Relaxed structures: Ga3Al4P2As5

One point defect at a time was put into Ga3Al4P2As5: Ga vacancy (next to 2 As and 2 P); P-on-Ga antisite (next to 2 As and 2 P). The perfect cell has 28 atoms. Its lattice was held, and the atoms relaxed.

Ga3Al4P2As5 (I-4m2), relaxed in PBEsol (our DFT code):
{"group": "I-4m2", "cell": {"a": 3.969, "c": 39.173}, "sites": [["Al", "4e", 0, 0, 0.2866], ["Al", "4e", 0, 0, 0.4272], ["As", "2c", 0, 0.5, 0.25], ["As", "4f", 0, 0.5, 0.5364], ["As", "4f", 0, 0.5, 0.677], ["Ga", "2a", 0, 0, 0], ["Ga", "4e", 0, 0, 0.1405], ["P", "4f", 0, 0.5, 0.1066]]}

A neutral Ga vacancy (next to 2 As and 2 P) in Ga3Al4P2As5 (I-4m2), 28-atom cell, relaxed in PBEsol (our DFT code):
27
Lattice="-3.9685 3.9685 0 -3.9685 -3.9685 0 1.9843 1.9843 19.5866" pbc="T T T"
As -3.968 -1.985 1.367
As -3.969 1.985 1.367
Al -3.969 0 2.82
Al 0 0 2.823
P -5.951 0 4.177
P -1.986 0 4.177
Ga -1.984 -1.984 5.535
Ga -1.984 1.984 5.534
As -3.969 -1.994 6.988
As -3.968 1.994 6.988
Al -3.969 0 8.429
Al 0 0 8.471
As -5.927 0 9.905
As -2.01 0 9.905
Al -1.984 -1.984 11.395
Al -1.984 1.984 11.395
As 0 1.789 12.859
As -3.969 2.179 12.859
Ga -3.969 0 14.005
P -1.977 0 15.253
P -1.992 3.969 15.253
Al -1.984 -1.984 16.558
Al -1.984 1.984 16.558
As -3.968 1.979 18.052
As 0 1.99 18.052
Ga -3.969 0 19.499
Ga 0 0 19.492

A neutral Ga vacancy (next to 2 As and 2 P) in Ga3Al4P2As5 (I-4m2), 28-atom cell, relaxed in r2SCAN (VASP):
27
Lattice="-3.9715 3.9715 0 -3.9715 -3.9715 0 1.9857 1.9857 19.6175" pbc="T T T"
As -3.982 -1.986 1.408
As -3.961 1.986 1.408
Al -3.972 0 2.842
Al 0 0 2.843
P -5.957 0.002 4.18
P -1.986 -0.002 4.18
Ga -1.986 -1.986 5.531
Ga -1.986 1.986 5.528
As -3.972 -1.989 6.971
As -3.971 1.989 6.971
Al -3.972 0 8.408
Al 0 0 8.422
As -5.945 0 9.85
As -1.998 0 9.85
Al -1.986 -1.986 11.327
Al -1.986 1.986 11.327
As 0 1.882 12.756
As -3.971 2.09 12.756
Ga -3.972 0 14.016
P -2.082 0 15.396
P -1.889 3.972 15.396
Al -1.986 -1.986 16.668
Al -1.986 1.986 16.668
As -3.971 2.003 18.149
As 0 1.968 18.149
Ga -3.972 0 19.559
Ga 0 0 19.6

A neutral P-on-Ga antisite (next to 2 As and 2 P) in Ga3Al4P2As5 (I-4m2), 28-atom cell, relaxed in PBEsol (our DFT code):
28
Lattice="-3.9685 3.9685 0 -3.9685 -3.9685 0 1.9843 1.9843 19.5866" pbc="T T T"
As -3.971 -1.984 1.414
As -3.966 1.984 1.414
Al -3.969 0 2.844
Al 0 0 2.842
P -5.954 0.001 4.173
P -1.983 -0.001 4.173
Ga -1.984 -1.984 5.505
Ga -1.984 1.984 5.503
As -3.969 -1.981 6.938
As -3.968 1.981 6.938
Al -3.969 0 8.373
Al 0 0 8.36
As -1.981 0 9.809
As -1.987 3.969 9.809
Al -1.984 -1.984 11.24
Al -1.984 1.984 11.24
As -3.968 1.955 12.68
As 0 2.013 12.68
Ga -3.969 0 14.123
P 0 0 14.11
P -2.003 0 15.387
P -1.965 3.968 15.387
Al -1.984 -1.984 16.713
Al -1.984 1.984 16.713
As -3.969 1.983 18.141
As 0 1.985 18.141
Ga -3.969 0 19.572
Ga 0 0 19.577

A neutral P-on-Ga antisite (next to 2 As and 2 P) in Ga3Al4P2As5 (I-4m2), 28-atom cell, relaxed in r2SCAN (VASP):
28
Lattice="-3.9715 3.9715 0 -3.9715 -3.9715 0 1.9857 1.9857 19.6175" pbc="T T T"
As -3.974 -1.985 1.423
As -3.969 1.985 1.423
Al -3.971 0 2.849
Al 0 0 2.847
P -5.958 0.001 4.177
P -1.985 -0.001 4.177
Ga -1.986 -1.986 5.516
Ga -1.986 1.986 5.514
As -3.972 -1.982 6.953
As -3.971 1.982 6.953
Al -3.972 0 8.385
Al 0 0 8.371
As -1.981 0 9.819
As -1.99 3.972 9.819
Al -1.986 -1.986 11.251
Al -1.986 1.986 11.25
As -3.971 1.947 12.684
As 0 2.025 12.684
Ga -3.972 0 14.139
P 0 0 14.13
P -2.018 0 15.424
P -1.954 3.971 15.424
Al -1.986 -1.986 16.746
Al -1.986 1.986 16.746
As -3.972 1.988 18.171
As 0 1.983 18.171
Ga -3.972 0 19.604
Ga 0 0 19.613
